Crystal record: Mo3Se4 (R-3m)

The starting structure is that of Bi3Se4 (R-3m), with Bi replaced by Mo.

The geometry is from PBE+D3(BJ) (VASP, 450 eV cutoff) under symmetry constraints.

Computing times, on virtual CPUs of a shared server
Method | k-points | One run
PBE+D3(BJ) (VASP) | 13×13×13 | 3.1 min on 6 CPUs
One run is the wall time to compute the 7-atom cell from scratch, at fixed geometry with those k-points, plus any analysis of its bands, orbitals and charges, which differs between methods.

The density of states is a broadened average over interpolated bands, and can be 20% or more from the value at the Fermi level itself.

{"space_group": "R-3m (No. 166, hexagonal axes)", "abc_angstrom": [3.125, 3.125, 43.663], "angles": [90, 90, 120], "sites": [["Se", "6c", 0, 0, 0.13], ["Se", "6c", 0, 0, 0.2903], ["Mo", "3a", 0, 0, 0], ["Mo", "6c", 0, 0, 0.4243]]}

Property | PBE+D3(BJ)
Formation energy (eV/atom) | −0.215
Volume per atom (Å³) | 17.58
Density of states at E_F (states/eV per atom) | 0.59

It has no band gap in PBE+D3(BJ), and the states at the Fermi level are mainly Mo d.